Relaxed structures: MgZnO2

A uniaxial stress strained MgZnO2 along [010]. Positive strain is tensile. Indices refer to the conventional cell of the ordered crystal (C2/m). On the cubic axes of the simpler crystal in which Mg and Zn aren't told apart, [010] is of the type <110>. The atoms and the rest of the lattice relaxed, so that the only stress is the imposed one.

MgZnO2 (C2/m), relaxed in LDA (SIESTA):
{"group": "C2/m", "cell": {"a": 9.848, "b": 2.971, "c": 5.128, "beta": 99.91}, "sites": [["Mg", "4i", 0.1228, 0, 0.3724], ["O", "2a", 0, 0, 0], ["O", "2d", 0, 0.5, 0.5], ["O", "4i", 0.2484, 0.5, 0.2548], ["Zn", "4i", 0.1271, 0.5, 0.8754]]}

MgZnO2 (C2/m), -1% uniaxial strain along [010], relaxed in r2SCAN (VASP):
{"group": "C2/m", "cell": {"a": 9.961, "b": 2.968, "c": 5.198, "beta": 99.91}, "sites": [["Mg", "4i", 0.1227, 0, 0.3734], ["O", "2a", 0, 0, 0], ["O", "2d", 0, 0.5, 0.5], ["O", "4i", 0.2475, 0.5, 0.2576], ["Zn", "4i", 0.1274, 0.5, 0.8751]]}

MgZnO2 (C2/m), -1% uniaxial strain along [010], relaxed in PBEsol (Quantum ESPRESSO):
{"group": "C2/m", "cell": {"a": 9.969, "b": 2.972, "c": 5.201, "beta": 99.86}, "sites": [["Mg", "4i", 0.1225, 0, 0.3728], ["O", "2a", 0, 0, 0], ["O", "2d", 0, 0.5, 0.5], ["O", "4i", 0.248, 0.5, 0.2564], ["Zn", "4i", 0.1275, 0.5, 0.8751]]}

MgZnO2 (C2/m), -1% uniaxial strain along [010], relaxed in LDA (SIESTA):
{"group": "C2/m", "cell": {"a": 9.866, "b": 2.942, "c": 5.142, "beta": 99.84}, "sites": [["Mg", "4i", 0.1226, 0, 0.3725], ["O", "2a", 0, 0, 0], ["O", "2d", 0, 0.5, 0.5], ["O", "4i", 0.2484, 0.5, 0.255], ["Zn", "4i", 0.1273, 0.5, 0.8752]]}

MgZnO2 (C2/m), -2% uniaxial strain along [010], relaxed in r2SCAN (VASP):
{"group": "C2/m", "cell": {"a": 9.976, "b": 2.938, "c": 5.216, "beta": 99.78}, "sites": [["Mg", "4i", 0.1227, 0, 0.3735], ["O", "2a", 0, 0, 0], ["O", "2d", 0, 0.5, 0.5], ["O", "4i", 0.2475, 0.5, 0.2578], ["Zn", "4i", 0.1275, 0.5, 0.8749]]}

MgZnO2 (C2/m), -2% uniaxial strain along [010], relaxed in PBEsol (Quantum ESPRESSO):
{"group": "C2/m", "cell": {"a": 9.987, "b": 2.942, "c": 5.217, "beta": 99.74}, "sites": [["Mg", "4i", 0.1224, 0, 0.3728], ["O", "2a", 0, 0, 0], ["O", "2d", 0, 0.5, 0.5], ["O", "4i", 0.248, 0.5, 0.2567], ["Zn", "4i", 0.1276, 0.5, 0.8749]]}

MgZnO2 (C2/m), -2% uniaxial strain along [010], relaxed in LDA (SIESTA):
{"group": "C2/m", "cell": {"a": 9.887, "b": 2.912, "c": 5.156, "beta": 99.78}, "sites": [["Mg", "4i", 0.1226, 0, 0.3725], ["O", "2a", 0, 0, 0], ["O", "2d", 0, 0.5, 0.5], ["O", "4i", 0.2484, 0.5, 0.2552], ["Zn", "4i", 0.1273, 0.5, 0.875]]}

MgZnO2 (C2/m), -3% uniaxial strain along [010], relaxed in r2SCAN (VASP):
{"group": "C2/m", "cell": {"a": 9.992, "b": 2.909, "c": 5.232, "beta": 99.67}, "sites": [["Mg", "4i", 0.1226, 0, 0.3736], ["O", "2a", 0, 0, 0], ["O", "2d", 0, 0.5, 0.5], ["O", "4i", 0.2475, 0.5, 0.258], ["Zn", "4i", 0.1276, 0.5, 0.8747]]}

MgZnO2 (C2/m), -3% uniaxial strain along [010], relaxed in PBEsol (Quantum ESPRESSO):
{"group": "C2/m", "cell": {"a": 10.006, "b": 2.912, "c": 5.233, "beta": 99.64}, "sites": [["Mg", "4i", 0.1223, 0, 0.3729], ["O", "2a", 0, 0, 0], ["O", "2d", 0, 0.5, 0.5], ["O", "4i", 0.248, 0.5, 0.2569], ["Zn", "4i", 0.1277, 0.5, 0.8747]]}

MgZnO2 (C2/m), -3% uniaxial strain along [010], relaxed in LDA (SIESTA):
{"group": "C2/m", "cell": {"a": 9.908, "b": 2.883, "c": 5.17, "beta": 99.74}, "sites": [["Mg", "4i", 0.1224, 0, 0.3725], ["O", "2a", 0, 0, 0], ["O", "2d", 0, 0.5, 0.5], ["O", "4i", 0.2484, 0.5, 0.2555], ["Zn", "4i", 0.1274, 0.5, 0.8748]]}

MgZnO2 (C2/m), -3% uniaxial strain along [010], other dimensions held, relaxed in r2SCAN (VASP):
{"group": "C2/m", "cell": {"a": 9.946, "b": 2.909, "c": 5.183, "beta": 100.06}, "sites": [["Mg", "4i", 0.1226, 0, 0.3737], ["O", "2a", 0, 0, 0], ["O", "2d", 0, 0.5, 0.5], ["O", "4i", 0.2474, 0.5, 0.2582], ["Zn", "4i", 0.1276, 0.5, 0.875]]}

MgZnO2 (C2/m), -3% uniaxial strain along [010], other dimensions held, relaxed in PBEsol (Quantum ESPRESSO):
{"group": "C2/m", "cell": {"a": 9.953, "b": 2.912, "c": 5.185, "beta": 99.99}, "sites": [["Mg", "4i", 0.1223, 0, 0.373], ["O", "2a", 0, 0, 0], ["O", "2d", 0, 0.5, 0.5], ["O", "4i", 0.2478, 0.5, 0.2571], ["Zn", "4i", 0.1277, 0.5, 0.875]]}

MgZnO2 (C2/m), -3% uniaxial strain along [010], other dimensions held, relaxed in LDA (SIESTA):
{"group": "C2/m", "cell": {"a": 9.848, "b": 2.883, "c": 5.127, "beta": 99.92}, "sites": [["Mg", "4i", 0.1225, 0, 0.3727], ["O", "2a", 0, 0, 0], ["O", "2d", 0, 0.5, 0.5], ["O", "4i", 0.2482, 0.5, 0.2557], ["Zn", "4i", 0.1274, 0.5, 0.8749]]}
